Relaxed structures: ZrSiO4

In ZrSiO4, one Zr atom in 6 was replaced by Cr, Pd or Ir. All runs used one cell of 36 atoms, in which the atoms and the lattice relaxed.

ZrSiO4 (I41/amd), relaxed in PBEsol (VASP):
{"group": "I4_1/amd", "origin": 2, "cell": {"a": 6.618, "c": 5.986}, "sites": [["O", "16h", 0, 0.0654, 0.694], ["Si", "4a", 0, 0.25, 0.875], ["Zr", "4b", 0, 0.25, 0.375]]}

Cr substituting for Zr in ZrSiO4 (I41/amd), 1 in 6, spin-polarized, relaxed in PBEsol (VASP):
36
Lattice="-6.5444 0 0 0 -6.5717 0 3.2722 -3.2859 8.9704" pbc="T T T"
Si -3.272 -3.287 0.025
O -4.481 -6.573 0.406
O -2.063 -6.573 0.406
O -4.523 -3.287 1.116
O -2.021 -3.287 1.116
Si -3.272 -6.573 1.492
Cr 0 -3.287 1.665
O 0.001 -5.321 1.889
O 0.001 -1.253 1.889
O -3.272 -5.356 2.571
O -3.272 -1.218 2.571
Si 0.001 -6.573 2.957
Zr -3.272 -3.287 2.957
O -1.157 -3.287 3.311
O 1.158 -3.287 3.31
O -1.211 -6.573 4.055
O 1.212 -6.573 4.055
Zr -3.272 -6.573 4.486
Si 0 -3.287 4.474
O -3.272 -4.489 4.864
O -3.272 -2.085 4.864
O 0 -4.506 5.537
O 0 -2.068 5.537
Zr 0.001 -6.573 5.976
Si -3.272 -3.287 5.967
O -2.063 -6.573 6.39
O 2.064 -6.573 6.39
O -2.047 -3.287 7.031
O 2.048 -3.287 7.031
Si -3.272 -6.573 7.508
Zr 0 -3.287 7.491
O 0.001 -7.787 7.903
O 0.001 -5.359 7.903
O -3.272 -7.815 8.542
O -3.272 -5.331 8.542
Zr -3.272 -3.287 8.964

Pd substituting for Zr in ZrSiO4 (I41/amd), 1 in 6, relaxed in PBEsol (VASP):
36
Lattice="-6.5756 0.0083 0.052 0.0083 -6.6503 -0.025 3.2201 -3.2948 8.9717" pbc="T T T"
Si -3.16 -3.376 0.019
Zr -0.012 -0.052 0.043
O -4.5 -6.609 0.403
O -2.088 -6.609 0.432
O -4.407 -3.467 1.116
Pd 0.152 -3.565 1.207
O -1.961 -3.405 1.164
Si -3.306 -6.637 1.522
O 0.036 -5.402 1.851
O -0.062 -1.079 1.886
O -3.334 -5.436 2.636
O -3.345 -1.227 2.611
Si -0.041 -6.594 3.003
Zr -3.367 -3.317 3.073
O 1.011 -3.24 3.281
O -1.502 -3.299 3.712
O -1.259 -6.569 4.088
O 1.166 -6.602 4.09
Zr -3.341 -6.621 4.498
Si -0.112 -3.269 4.488
O -3.509 -4.526 4.96
O -3.508 -2.039 4.993
O 0.011 -4.499 5.594
O -0.002 -2.05 5.593
Zr -0.02 -6.602 5.984
Si -3.401 -3.294 6.029
O -2.097 -6.593 6.405
O 2.037 -6.551 6.403
O -2.139 -3.303 7.067
O 2.023 -3.331 7.144
Si -3.301 -6.545 7.481
Zr -0.064 -3.297 7.502
O 0.011 -7.85 7.868
O -0.009 -5.405 7.956
O -3.372 -7.826 8.526
O -3.218 -5.399 8.648

Ir substituting for Zr in ZrSiO4 (I41/amd), 1 in 6, spin-polarized, relaxed in PBEsol (VASP):
36
Lattice="-6.5965 0.0002 -0.0554 0.0002 -6.6178 -0.0138 3.3745 -3.2901 9.0043" pbc="T T T"
Si -3.452 -3.348 -0.011
Zr -0.004 -0.026 0.014
O -2.087 -6.58 0.345
O -4.513 -6.594 0.382
O -4.645 -3.377 1.133
O -2.198 -3.415 1.065
Ir -0.166 -3.464 1.264
Si -3.285 -6.613 1.458
O 0.025 -1.145 1.841
O -0.025 -5.365 1.861
O -3.247 -1.227 2.541
O -3.254 -5.413 2.568
Si 0.032 -6.599 2.966
Zr -3.237 -3.311 2.997
O -0.976 -3.238 3.22
O -5.079 -3.289 3.679
O -1.174 -6.599 4.059
O 1.254 -6.587 4.053
Zr -3.25 -6.609 4.424
Si 0.114 -3.277 4.472
O -3.067 -4.529 4.885
O -3.059 -2.051 4.907
O -0.028 -4.505 5.565
O -0.03 -2.063 5.571
Si -3.188 -3.297 5.949
Zr 0.006 -6.593 5.968
O 2.092 -6.597 6.384
O -2.055 -6.549 6.381
O 2.139 -3.294 7.033
O -2.038 -3.324 7.118
Si -3.297 -6.555 7.403
Zr 0.053 -3.296 7.477
O -0.026 -7.824 7.868
O -0.011 -5.39 7.931
O -3.211 -7.79 8.497
O 3.227 -5.392 8.615
